Relaxed structures: MgMn2Ir

Films of MgMn2Ir with (100) faces were cut to different thicknesses. Each has the bulk's composition, and bare surfaces. Indices refer to the conventional cell of the ordered crystal (Ama2). On the hexagonal axes of the simpler crystal in which Mg and Mn aren't told apart, (100) is of the type {0001}. The in-plane lattice was held at the bulk's, and all atoms relaxed.

The (100) surface of MgMn2Ir (Ama2), 4.5 Å film, spin-polarized, not the ground state, relaxed in PBE (VASP):
8
Lattice="5.5735 0 0 -2.7783 4.8219 0 0 0 15.2426" pbc="T T F"
Mg 2.794 3.226 6.246
Mn 1.35 0.796 6.518
Mn 4.196 0.809 6.48
Ir 0.022 3.199 6.793
Ir 2.795 1.585 8.45
Mn 1.43 4.053 8.725
Mn -0.009 1.598 8.763
Mg -1.397 4.023 8.996

The (100) surface of MgMn2Ir (Ama2), 6.7 Å film, spin-polarized, not the ground state, relaxed in PBE (VASP):
12
Lattice="5.5735 0 0 -2.7783 4.8219 0 0 0 17.4851" pbc="T T F"
Mg 2.807 3.229 6.214
Mn 1.415 0.839 6.542
Mn 4.188 0.829 6.57
Ir 0.05 3.201 6.647
Ir 2.769 1.546 8.743
Mn 0 1.658 8.743
Mg -1.453 3.969 8.743
Mn 1.349 3.976 8.743
Ir 0.05 3.201 10.839
Mn 1.415 0.839 10.943
Mn 4.188 0.829 10.915
Mg 2.807 3.229 11.271

The (100) surface of MgMn2Ir (Ama2), 9.0 Å film, spin-polarized, not the ground state, relaxed in PBE (VASP):
16
Lattice="5.5735 0 0 -2.7783 4.8219 0 0 0 19.7277" pbc="T T F"
Mg 2.863 3.241 6.225
Mn 4.252 0.825 6.531
Mn 1.443 0.853 6.512
Ir 0.109 3.182 6.683
Ir 2.811 1.584 8.677
Mg -1.396 4.031 8.74
Mn 0.005 1.677 8.775
Mn 1.351 4.042 8.753
Mn 4.12 0.837 10.953
Mn 1.399 0.858 10.975
Mg 2.786 3.23 10.988
Ir 0.015 3.184 11.05
Ir 2.766 1.502 13.044
Mn -0.051 1.558 13.197
Mn 1.334 4.001 13.216
Mg -1.445 3.971 13.503
